Computed properties of Ba2LuRuO6 (P4/mmm)

This crystal was modelled from Sr2ScRuO6 (Fm-3m) by rearranging the Sc and Ru atoms into a pattern of space group P4/mmm, then replacing Sc by Lu, then replacing Sr by Ba.

How was it computed?
r2SCAN: meta-GGA DFT (VASP), gave the structure
PBEsol: plane-wave DFT (VASP), relaxed for itself
SevenNet-l3i5: machine-learned potential, relaxed for itself

Computing times, on virtual CPUs of a shared Intel Xeon server
Method | k-points | One run
r2SCAN (VASP) | 8×8×4 | not given
r2SCAN (GPAW) | 8×8×4 | 18 min on 8 CPUs
PBEsol (VASP) | 8×8×4 | not given
HSE06 (VASP) | 4×4×2 | not given
SevenNet-l3i5 | n/a | under 1 s on 1 CPU
PBEsol+DMFT (w2dynamics) | 8×8×4 | not given
One run is the wall time to compute the 10-atom cell from scratch, at fixed geometry with those k-points, plus any analysis of its bands, orbitals and charges, which differs between methods. DMFT's k-points and times are for primitive cells, which can have fewer atoms, and one run covers its bands and all the iterations of its loop.

A machine-learned potential finds that this structure, once disturbed, distorts and gains at least 11 meV per atom. r2SCAN tends to overstate a metal's moments. The density of states is a broadened average over interpolated bands, and can be 20% or more from the value at the Fermi level itself. The spins were started parallel, and another order may lie lower.

Where are the atoms?
The crystal is tetragonal (P4/mmm). Its primitive cell in extended XYZ format, in Å:
10
Lattice="-4.1797 0 0 0 0 -4.1797 0 -8.2755 0" pbc="T T T"
O -2.027 -4.138 0
O -2.027 0 0
O -4.117 -6.039 0
O -4.117 -2.237 0
O -4.117 -4.138 -2.09
O -4.117 0 -2.09
Lu -4.117 0 0
Ru -4.117 -4.138 0
Ba -2.027 -6.219 -2.09
Ba -2.027 -2.057 -2.09

What does the calculation predict?
Property | r2SCAN | PBEsol | SevenNet-l3i5
Formation energy (eV/atom) | −2.641 | −2.442 | −2.331
Spin moment per atom (μB) | 0.28 | 0.24 | n/a
Volume per atom (Å³) | 14.46 | 14.10 | 14.76
Bulk modulus (GPa) | n/a | n/a | 125
Density of states at E_F (states/eV per atom) | 0.22 | 0.41 | n/a

It has no band gap in r2SCAN, and the states at the Fermi level are mainly O p and Ru d. Dynamical mean-field theory (PBEsol+DMFT in w2dynamics; U = 4.8 eV and J = 0.62 eV on Ru d; a static U of 8 eV on O p; no 4f states) describes the paramagnet at 600 K. Such results depend on U and J, and some true Mott insulators stay metals. The paramagnet is a bad metal, in which d electrons of Ru scatter too strongly to form quasiparticles, so it has no mass enhancement. It has unscreened d moments of up to 2.3 μB.

What is known of its stability?
At 0 K, SevenNet-l3i5 finds it unstable, with imaginary vibration at the zone centre (down to 320i cm⁻¹).